Relaxed structures from a DFT study of Si on Ga's site in GaAs (F-43m)

They can include metastable forms, forms that only their symmetry keeps from distorting, and reference structures, such as a clean host or a free molecule. Many lattices were held, and may come from another functional.

A supercell with the defect (32 As, 31 Ga and 1 Si atoms, charge +1), relaxed in r2SCAN:
64
Lattice="0 11.3437 0 -11.3437 0 0 0 0 11.3437" pbc="T T T"
Ga -5.672 -0.001 0.001
Si 0 -0.001 0
Ga -2.838 2.837 0.03
Ga -5.672 5.671 0.001
Ga -0.001 5.671 0
Ga -8.507 8.506 0.03
As -9.958 1.385 1.384
As -4.263 1.42 1.419
As -7.099 4.245 1.417
As -1.419 4.264 1.419
As -9.923 7.08 1.419
As -4.244 7.1 1.417
As -7.079 9.924 1.419
As -1.384 9.96 1.384
Ga -2.838 0.029 2.838
Ga -5.676 2.84 2.841
Ga -0.03 2.837 2.838
Ga -8.504 5.667 2.841
Ga -2.841 5.675 2.841
Ga -11.315 8.506 2.838
Ga -5.668 8.503 2.841
Ga -8.507 11.314 2.838
As -7.099 1.418 4.244
As -9.926 4.245 4.244
As -1.417 7.1 4.244
As -4.244 9.927 4.244
As -1.419 1.42 4.263
As -4.255 4.256 4.255
As -7.088 7.089 4.255
As -9.923 9.924 4.263
Ga -5.672 -0.001 5.672
Ga -0.001 -0.001 5.672
Ga -8.504 2.84 5.668
Ga -2.841 2.84 5.676
Ga -5.672 5.671 5.672
Ga -0.001 5.671 5.672
Ga -8.504 8.503 5.677
Ga -2.841 8.503 5.668
As -9.923 1.42 7.079
As -4.244 1.418 7.099
As -1.417 4.245 7.099
As -7.088 4.256 7.088
As -9.926 7.1 7.099
As -4.255 7.089 7.088
As -7.099 9.927 7.099
As -1.419 9.924 7.079
Ga -8.507 0.029 8.507
Ga -11.315 2.837 8.507
Ga -5.668 2.84 8.504
Ga -8.504 5.675 8.504
Ga -2.841 5.667 8.504
Ga -5.676 8.503 8.504
Ga -0.03 8.506 8.507
Ga -2.838 11.314 8.507
As -7.079 1.42 9.923
As -4.244 4.245 9.926
As -9.923 4.264 9.923
As -7.099 7.1 9.926
As -1.419 7.08 9.923
As -4.263 9.924 9.923
As -1.384 1.385 9.959
As -9.958 9.96 9.959
Ga -8.507 2.837 11.315
Ga -2.838 8.506 11.315

A supercell with the defect (108 As, 107 Ga and 1 Si atoms, charge +1), relaxed in r2SCAN:
216
Lattice="0 17.0155 0 -17.0155 0 0 0 0 17.0155" pbc="T T T"
Ga -11.332 0.001 0
Ga -5.684 0 0
Si 0 0 0
Ga -8.507 2.838 0
Ga -2.836 2.836 0.032
Ga -5.665 5.665 0.002
Ga 0.001 5.684 -0.001
Ga -14.178 8.508 0
Ga -8.508 8.508 -0.001
Ga -2.837 8.508 0
Ga 0 11.332 0
Ga -11.35 11.351 0.002
Ga -14.179 14.179 0.032
Ga -8.508 14.178 0
As -15.632 1.383 1.382
As -9.923 1.419 1.419
As -4.267 1.419 1.42
As -12.776 4.24 1.418
As -7.091 4.255 1.418
As -1.42 4.267 1.42
As -15.597 7.092 1.419
As -9.93 7.085 1.416
As -4.255 7.091 1.418
As -12.761 9.924 1.418
As -7.086 9.929 1.417
As -1.419 9.923 1.419
As -15.596 12.748 1.42
As -9.925 12.76 1.418
As -4.241 12.775 1.419
As -12.748 15.596 1.42
As -7.093 15.596 1.419
As -1.383 15.632 1.383
Ga -8.508 0 2.837
Ga -2.837 0.031 2.837
Ga -11.343 2.834 2.833
Ga -5.681 2.844 2.844
Ga -0.032 2.836 2.836
Ga -14.182 5.672 2.833
Ga -8.51 5.673 2.836
Ga -2.844 5.681 2.844
Ga -11.342 8.506 2.836
Ga -5.673 8.509 2.836
Ga 0 8.508 2.837
Ga -14.172 11.335 2.844
Ga -8.506 11.342 2.836
Ga -2.834 11.343 2.834
Ga -16.985 14.178 2.837
Ga -11.335 14.172 2.844
Ga -5.673 14.181 2.834
Ga -14.179 16.983 2.836
As -12.776 1.418 4.239
As -15.598 4.239 4.239
As -1.419 12.775 4.241
As -4.241 15.597 4.241
As -7.091 1.417 4.255
As -1.42 1.419 4.267
As -9.928 4.252 4.252
As -4.257 4.256 4.257
As -12.763 7.087 4.252
As -7.091 7.09 4.254
As -1.418 7.091 4.255
As -15.598 9.924 4.255
As -9.925 9.924 4.254
As -4.253 9.927 4.253
As -12.759 12.759 4.257
As -7.088 12.762 4.253
As -15.596 15.595 4.267
As -9.925 15.598 4.255
Ga -5.666 0.003 5.666
Ga 0 0 5.684
Ga -14.182 2.834 5.671
Ga -8.51 2.836 5.673
Ga -2.844 2.844 5.681
Ga -11.344 5.672 5.671
Ga -5.675 5.675 5.675
Ga -0.002 5.665 5.665
Ga -14.179 8.506 5.673
Ga -8.508 8.508 5.673
Ga -2.836 8.509 5.673
Ga -17.013 11.35 5.666
Ga -11.341 11.341 5.675
Ga -5.672 11.343 5.672
Ga -14.172 14.172 5.681
Ga -8.506 14.179 5.673
Ga -2.834 14.181 5.672
Ga -11.35 17.013 5.665
As -15.597 1.419 7.092
As -9.93 1.416 7.085
As -4.255 1.417 7.092
As -12.763 4.252 7.087
As -7.091 4.253 7.091
As -1.418 4.255 7.091
As -15.599 7.085 7.085
As -9.926 7.089 7.09
As -4.254 7.09 7.091
As -12.762 9.925 7.091
As -7.09 9.926 7.09
As -1.417 9.929 7.086
As -15.598 12.76 7.092
As -9.925 12.762 7.091
As -4.253 12.762 7.088
As -12.761 15.598 7.091
As -7.086 15.599 7.086
As -1.419 15.596 7.093
Ga -14.178 0 8.507
Ga -8.508 0.001 8.508
Ga -2.837 0 8.508
Ga -11.342 2.837 8.505
Ga -5.673 2.836 8.51
Ga 0 2.838 8.507
Ga -14.179 5.674 8.505
Ga -8.507 5.673 8.507
Ga -2.836 5.673 8.51
Ga -11.343 8.508 8.507
Ga -5.673 8.508 8.508
Ga 0.001 8.508 8.508
Ga -14.179 11.343 8.51
Ga -8.508 11.343 8.508
Ga -2.836 11.342 8.506
Ga -11.342 14.18 8.51
Ga -5.673 14.179 8.506
Ga 0 14.178 8.508
As -12.76 1.418 9.924
As -7.085 1.416 9.93
As -1.419 1.419 9.923
As -15.598 4.255 9.924
As -9.925 4.253 9.925
As -4.252 4.252 9.928
As -12.762 7.091 9.925
As -7.089 7.089 9.926
As -1.416 7.085 9.93
As -15.599 9.93 9.93
As -9.926 9.926 9.926
As -4.254 9.924 9.925
As -12.763 12.763 9.928
As -7.091 12.762 9.925
As -1.418 12.76 9.925
As -15.597 15.597 9.923
As -9.93 15.599 9.93
As -4.255 15.598 9.925
Ga -11.35 0.003 11.35
Ga 0.001 0.001 11.332
Ga -14.171 2.845 11.334
Ga -8.505 2.837 11.342
Ga -2.833 2.834 11.343
Ga -17.012 5.666 11.35
Ga -11.34 5.676 11.34
Ga -5.671 5.672 11.344
Ga -14.179 8.51 11.342
Ga -8.507 8.508 11.343
Ga -2.836 8.506 11.342
Ga -11.344 11.344 11.344
Ga -5.675 11.341 11.34
Ga -14.182 14.182 11.343
Ga -8.51 14.18 11.342
Ga -2.844 14.172 11.335
Ga -0.002 11.351 11.35
Ga -5.665 17.013 11.35
As -15.595 1.42 12.748
As -1.42 15.596 12.749
As -9.924 1.418 12.76
As -4.239 1.418 12.776
As -1.418 4.24 12.776
As -12.759 4.257 12.759
As -7.087 4.252 12.763
As -15.598 7.092 12.76
As -9.925 7.091 12.762
As -4.252 7.087 12.763
As -12.763 9.929 12.763
As -7.091 9.925 12.762
As -1.418 9.924 12.761
As -15.598 12.776 12.776
As -9.928 12.763 12.763
As -4.257 12.759 12.759
As -12.776 15.598 12.776
As -7.091 15.598 12.761
Ga -14.178 0.032 14.178
Ga -8.507 0 14.178
Ga -16.983 2.838 14.178
Ga -11.334 2.845 14.171
Ga -5.671 2.834 14.182
Ga -14.171 5.682 14.171
Ga -8.505 5.674 14.179
Ga -2.833 5.672 14.182
Ga -11.342 8.51 14.179
Ga -5.673 8.506 14.179
Ga 0 8.508 14.178
Ga -14.182 11.345 14.182
Ga -8.51 11.343 14.179
Ga -2.844 11.335 14.172
Ga -11.343 14.182 14.182
Ga -5.681 14.172 14.172
Ga -0.032 14.179 14.179
Ga -2.836 16.983 14.179
As -12.748 1.42 15.595
As -7.092 1.419 15.597
As -1.382 1.383 15.632
As -4.239 4.239 15.598
As -15.595 4.267 15.595
As -9.924 4.255 15.598
As -12.76 7.092 15.598
As -7.085 7.085 15.599
As -1.419 7.092 15.597
As -15.597 9.924 15.597
As -9.93 9.93 15.599
As -4.255 9.924 15.598
As -1.42 12.748 15.596
As -12.776 12.776 15.598
As -7.092 12.76 15.598
As -15.632 15.633 15.632
As -9.923 15.597 15.597
As -4.267 15.595 15.596
Ga -14.178 2.838 16.983
Ga -11.35 5.666 17.012
Ga -5.666 11.35 17.013
Ga -2.837 14.178 16.985

A supercell with the defect (32 As, 31 Ga and 1 Si atoms, charge +1), relaxed in HSE06 with r2SCAN's correction to the forces for the k-mesh:
64
Lattice="0 11.3332 0 -11.3332 0 0 0 0 11.3332" pbc="T T T"
Ga -5.667 0 0
Si 0 -0.001 0
Ga -2.835 2.834 0.029
Ga -5.667 5.666 0
Ga 0 5.666 0
Ga -8.499 8.499 0.029
As -9.95 1.383 1.383
As -4.26 1.419 1.418
As -7.092 4.241 1.415
As -1.418 4.26 1.418
As -9.914 7.074 1.418
As -4.24 7.093 1.415
As -7.073 9.915 1.418
As -1.383 9.951 1.383
Ga -2.834 0.029 2.834
Ga -5.671 2.837 2.838
Ga -0.029 2.834 2.834
Ga -8.496 5.662 2.838
Ga -2.838 5.671 2.838
Ga -11.304 8.499 2.834
Ga -5.663 8.495 2.838
Ga -8.499 11.304 2.835
As -7.092 1.416 4.24
As -9.917 4.241 4.24
As -1.415 7.093 4.24
As -4.24 9.918 4.24
As -1.418 1.419 4.259
As -4.251 4.252 4.251
As -7.081 7.082 4.251
As -9.914 9.915 4.26
Ga -5.667 0 5.667
Ga 0 0 5.667
Ga -8.496 2.837 5.663
Ga -2.838 2.837 5.671
Ga -5.667 5.666 5.667
Ga 0 5.666 5.667
Ga -8.496 8.495 5.671
Ga -2.838 8.495 5.663
As -9.915 1.419 7.073
As -4.24 1.416 7.092
As -1.415 4.241 7.093
As -7.082 4.252 7.082
As -9.917 7.093 7.092
As -4.251 7.082 7.081
As -7.092 9.918 7.093
As -1.418 9.915 7.073
Ga -8.499 0.029 8.499
Ga -11.305 2.834 8.5
Ga -5.663 2.837 8.496
Ga -8.496 5.67 8.496
Ga -2.838 5.662 8.496
Ga -5.671 8.495 8.496
Ga -0.029 8.499 8.499
Ga -2.835 11.304 8.499
As -7.073 1.419 9.915
As -4.24 4.241 9.917
As -9.915 4.26 9.915
As -7.092 7.093 9.917
As -1.418 7.074 9.914
As -4.26 9.915 9.914
As -1.383 1.383 9.95
As -9.95 9.951 9.95
Ga -8.499 2.834 11.304
Ga -2.834 8.499 11.304

A supercell with the defect (32 As, 31 Ga and 1 Si atoms, charge +1), relaxed in PBEsol with r2SCAN's correction to the forces for the k-mesh:
64
Lattice="0 11.3667 0 -11.3667 0 0 0 0 11.3667" pbc="T T T"
Ga -5.684 0 0
Si 0 0 0
Ga -2.842 2.841 0.03
Ga -5.684 5.683 0
Ga 0 5.683 0
Ga -8.526 8.525 0.03
As -9.979 1.388 1.387
As -4.273 1.423 1.422
As -7.114 4.253 1.42
As -1.422 4.273 1.422
As -9.944 7.094 1.422
As -4.252 7.114 1.42
As -7.093 9.944 1.423
As -1.386 9.98 1.387
Ga -2.842 0.029 2.842
Ga -5.688 2.846 2.847
Ga -0.03 2.841 2.841
Ga -8.521 5.679 2.847
Ga -2.847 5.687 2.847
Ga -11.338 8.525 2.842
Ga -5.68 8.52 2.847
Ga -8.526 11.337 2.842
As -7.114 1.42 4.252
As -1.422 1.423 4.273
As -9.946 4.253 4.252
As -4.264 4.264 4.264
As -7.103 7.103 4.264
As -1.42 7.114 4.253
As -9.944 9.944 4.273
As -4.253 9.947 4.253
Ga -5.684 0 5.684
Ga 0 0 5.684
Ga -8.521 2.846 5.679
Ga -2.847 2.846 5.688
Ga -5.684 5.683 5.684
Ga 0 5.683 5.684
Ga -8.521 8.52 5.688
Ga -2.847 8.52 5.68
As -9.943 1.423 7.093
As -4.252 1.42 7.114
As -7.102 4.265 7.102
As -1.42 4.253 7.114
As -9.946 7.115 7.114
As -4.264 7.103 7.102
As -7.114 9.947 7.114
As -1.423 9.944 7.093
Ga -8.525 0.029 8.525
Ga -11.338 2.841 8.525
Ga -5.679 2.846 8.52
Ga -8.521 5.688 8.521
Ga -2.847 5.679 8.521
Ga -5.688 8.52 8.521
Ga -0.03 8.525 8.526
Ga -2.842 11.337 8.526
As -7.093 1.424 9.943
As -9.943 4.274 9.943
As -4.252 4.253 9.946
As -7.114 7.115 9.946
As -1.422 7.094 9.944
As -4.273 9.944 9.944
As -1.387 1.388 9.979
As -9.979 9.98 9.979
Ga -8.525 2.841 11.338
Ga -2.841 8.525 11.338
